Relaxed structures: Li2TaNbO6

In Li2TaNbO6, a fraction x of the Li atoms was replaced by Na. Every composition used one cell of 20 atoms with 4 of these sites, and the atoms and the lattice relaxed.

NaLiTaNbO6 (Cm), relaxed in PBE (VASP):
{"group": "Cm", "cell": {"a": 7.933, "b": 7.029, "c": 5.689, "beta": 94.56}, "sites": [["Li", "2a", 0.5, 0, 0.7517], ["Na", "2a", 0.0029, 0.5, 0.2521], ["Nb", "2a", 0.0758, 0, 0.5094], ["O", "2a", 0.1961, 0.5, 0.9659], ["O", "2a", 0.3017, 0, 0.5339], ["O", "4b", 0.4996, 0.3197, 0.7491], ["O", "4b", 0.4998, 0.3219, 0.2495], ["Ta", "2a", 0.4246, 0.5, 0.9898]]}

Na2TaNbO6 (Amm2), relaxed in PBE (VASP):
{"group": "Amm2", "cell": {"a": 5.729, "b": 7.164, "c": 8.344}, "sites": [["Na", "4c", 0.25, 0, 0.501], ["Nb", "2b", 0.5, 0, 0.0707], ["O", "2a", 0, 0, 0.7141], ["O", "2b", 0.5, 0, 0.2839], ["O", "8f", 0.2501, 0.1761, 0.9999], ["Ta", "2a", 0, 0, 0.9299]]}
